BeCu2GeS4 (I-42m)

The starting structure is a calculated one, made by putting other elements into a structure from the Materials Project or the Crystallography Open Database and relaxing it with the learned potential PET-OMat.

How was it computed?
We optimised the atoms and lattice with plane-wave r2SCAN in VASP, keeping the symmetry. For comparison we relaxed it with the hybrid HSE06 (VASP) and PBEsol (GPAW).

Computing times, on virtual CPUs of a shared Intel Xeon server
Method | k-points | One run
r2SCAN (VASP) | 7×7×7 | not given
r2SCAN (GPAW) | 7×7×7 | 2.7 min on 6 CPUs
PBEsol (GPAW) | 7×7×7 | 2.1 min on 2 CPUs
MS2 (GPAW) | 7×7×7 | 7.6 min on 2 CPUs
M11-L (VASP) | 7×7×7 | not given
SCAN0 (VASP) | 4×4×4 | not given
HSE06 (VASP) | 3×3×3 | not given
One run is the wall time to compute the 8-atom cell from scratch, at fixed geometry with those k-points, plus any analysis of its bands, orbitals and charges, which differs between methods. Semilocal runs correct the energies, forces and stresses of HSE06 (VASP) for a coarse k-mesh, and a single run's time leaves them out.

The formation energy's elemental references include the S8 molecule. The HSE06 k-mesh is coarse, which can put its gap about 0.05 eV off.

Where are the atoms?
The crystal is tetragonal (I-42m). Its primitive cell in extended XYZ format, in Å:
8
Lattice="-2.5358 2.5358 5.3327 2.5358 -2.5358 5.3327 2.5358 2.5358 -5.3327" pbc="T T T"
Be 0 0 0
S -1.319 1.319 6.611
S 1.319 1.319 4.055
S 1.319 -1.319 6.611
S 1.217 1.217 -1.278
Cu 2.536 0 2.666
Cu 0 2.536 2.666
Ge 0 0 5.333

What does the calculation predict?
Band gap (eV): r2SCAN gives 0.71, HSE06 gives 1.71, PBEsol gives 0.35
Formation energy (eV/atom): r2SCAN gives −0.606, HSE06 gives −0.596, PBEsol gives −0.538
Volume per atom (Å³): r2SCAN gives 17.15, HSE06 gives 17.32, PBEsol gives 16.98
Bulk modulus (GPa): r2SCAN gives 89, PBEsol gives 91

In r2SCAN the gap is indirect; the valence edge is mainly Cu d and S p; the conduction edge is mainly S p and Ge s. SCAN0 typically makes a semiconductor's gap 0.7 eV too wide. The hybrid SCAN0 in the program VASP disagrees on the band gap, giving 2.36 eV.

What is known of its stability?
At 0 K, PBEsol finds no imaginary vibration at the zone centre.